Monoclinic In3TeSeS from first principles

The starting structure is that of InSe (R3m), with 1/3 of the Se replaced by S and 1/3 of the Se replaced by Te in one ordered arrangement.

Structure relaxed by PBE+D3(BJ) in the program VASP. Also run on that structure: r2SCAN+D4 (VASP). Relaxed separately: the machine-learned potential PET-MAD-S 1.6+D3(BJ).

Computing times, on virtual CPUs of a shared server
Method | k-points | One run
PBE+D3(BJ) (VASP) | 7×7×7 | 4.5 min on 8 CPUs
r2SCAN+D4 (VASP) | 7×7×7 | 6.3 min on 16 CPUs
PET-MAD-S 1.6+D3(BJ) | n/a | under 1 s on 1 CPU
One run is the wall time to compute the 12-atom cell from scratch, at fixed geometry with those k-points, plus any analysis of its bands, orbitals and charges, which differs between methods.

Spin-orbit coupling is left out of the properties listed below, though the crystal holds Te. The formation energy's elemental references include the S8 molecule.

The crystal is monoclinic, Cm (No. 8), with a = 17.095 Å, b = 4.087 Å, c = 12.768 Å, β = 124.8°. Its sites are S 2a (0.1579, 0, 0.4492), 2a (0.4360, 0, 0.4007); Se 2a (0.0992, 0, 0.7205), 2a (0.4959, 0, 0.1306); In 2a (0.1458, 0, 0.9592), 2a (0.0022, 0, 0.0002), 2a (0.4776, 0, 0.6256), 2a (0.3264, 0, 0.6514), 2a (0.8246, 0, 0.3126), 2a (0.6727, 0, 0.3396); Te 2a (0.8076, 0, 0.7884), 2a (0.7849, 0, 0.0643).

Band gap (eV): PBE+D3(BJ) gives 0.40, r2SCAN+D4 gives 0.80
Formation energy (eV/atom): PBE+D3(BJ) gives −0.427, PET-MAD-S 1.6+D3(BJ) gives −0.615
Volume per atom (Å³): PBE+D3(BJ) gives 30.54, PET-MAD-S 1.6+D3(BJ) gives 30.58
Bulk modulus (GPa): PET-MAD-S 1.6+D3(BJ) gives 25
Harmonic-mean electron mass (m_e): PBE+D3(BJ) gives 0.089

At 0 K, PET-MAD-S 1.6+D3(BJ) finds no imaginary vibration in a supercell of 24 atoms.